Crystal record: Li2Ga2TeSe3 (Fmm2)

This crystal was built from LiGaSe2 (R3m; itself made from ZnSe by substitution) by rearranging the Li and Ga atoms into a pattern of space group Pm, then replacing 25% of the Se by Te in an ordered pattern.

The geometry is from PBEsol (GPAW, 450 eV cutoff) under symmetry constraints. Single-point runs followed with r2SCAN+rVV10 (VASP). Values from the machine-learned potential PET-OMat-S follow a separate relaxation.

Computing times, on virtual CPUs of a shared server
Method | k-points | One run
PBEsol (GPAW) | 5×5×5 | 62 s on 2 CPUs
r2SCAN+rVV10 (VASP) | 5×5×5 | not given
PET-OMat-S | n/a | under 1 s on 1 CPU
One run is the wall time to compute the 8-atom cell from scratch, at fixed geometry with those k-points, plus any analysis of its bands, orbitals and charges, which differs between methods.

Spin-orbit coupling is left out of the properties listed below, though the crystal holds Te.

data_Li2Ga2TeSe3
_symmetry_space_group_name_H-M 'Fmm2'
_symmetry_Int_Tables_number 42
_cell_length_a 7.889
_cell_length_b 8.064
_cell_length_c 12.267
_cell_angle_alpha 90
_cell_angle_beta 90
_cell_angle_gamma 90
loop_
_atom_site_label
_atom_site_fract_x
_atom_site_fract_y
_atom_site_fract_z
Li1 0.2726 0 0.2569
Ga1 0 0.2435 0.4962
Te1 0 0 0.1263
Se1 0 0 0.6127
Se2 0.25 0.25 0.3775

At 0 K, PBEsol finds no imaginary vibration at the zone centre. Its PBEsol energy of mixing from LiGaSe2 and LiGaTe2 in the P-4m2 structure is +7 meV/atom.

Property | Method and value
Band gap (eV) | PBEsol gives 0.80, r2SCAN+rVV10 gives 1.21
Formation energy (eV/atom) | PBEsol gives −0.778, PET-OMat-S gives −0.818
Volume per atom (Å³) | PBEsol gives 24.39, PET-OMat-S gives 25.26
Bulk modulus (GPa) | PBEsol gives 39, PET-OMat-S gives 35
Shear modulus (GPa) | PBEsol gives 15, PET-OMat-S gives 17

In PBEsol the gap is nearly direct in this ordered cell; the valence edge is mainly Te p and Se p.